Cubic Mo4FeS8 from first principles

This crystal was modelled from V4GaS8 (F-43m) by replacing Ga by Fe, then replacing V by Mo.

VASP relaxed the cell in PBEsol, with PBE PAW potentials (S, Fe, Mo_sv), a 500 eV cutoff, Gaussian smearing of 0.1 eV. That geometry also served for r2SCAN (VASP). A copy was also relaxed with the machine-learned potential PET-OMat-S.

Computing times, on virtual CPUs of a shared Intel Xeon server
Method | k-points | One run
PBEsol (VASP) | 6×6×6 | 2.4 min on 6 CPUs
r2SCAN (VASP) | 6×6×6 | 7.8 min on 4 CPUs
PET-OMat-S | n/a | under 1 s on 1 CPU
One run is the wall time to compute the 13-atom cell from scratch, at fixed geometry with those k-points, plus any analysis of its bands, orbitals and charges, which differs between methods.

The formation energy's elemental references include the S8 molecule. The density of states is a broadened average over interpolated bands, and can be 20% or more from the value at the Fermi level itself. The spins were started parallel, and another order may lie lower.

The crystal is cubic (F-43m). Its primitive cell in POSCAR format:
Mo4FeS8
1.0
-4.806 -3.3983 -3.3983
0 -6.7966 0
-4.806 -3.3983 3.3983
S Mo Fe
8 4 1
Direct
0.8658 0.4025 0.8658
0.8658 0.8658 0.4025
0.8658 0.8658 0.8658
0.4025 0.8658 0.8658
0.365 0.9049 0.365
0.9049 0.365 0.365
0.365 0.365 0.365
0.365 0.365 0.9049
0.6042 0.1873 0.6042
0.6042 0.6042 0.1873
0.6042 0.6042 0.6042
0.1873 0.6042 0.6042
0 0 0

Formation energy (eV/atom): PBEsol gives −0.750, PET-OMat-S gives −0.697
Spin moment per atom (μB): PBEsol gives 0.24, r2SCAN gives 0.31
Volume per atom (Å³): PBEsol gives 17.08, PET-OMat-S gives 18.02
Bulk modulus (GPa): PET-OMat-S gives 88
Density of states within 0.4 eV of E_F (states/eV per atom): PBEsol gives 0.64, r2SCAN gives 0.48

It has no band gap in PBEsol, and the states at the Fermi level are mainly Mo d and Fe d.

At 0 K, PET-OMat-S finds no imaginary vibration at the zone centre.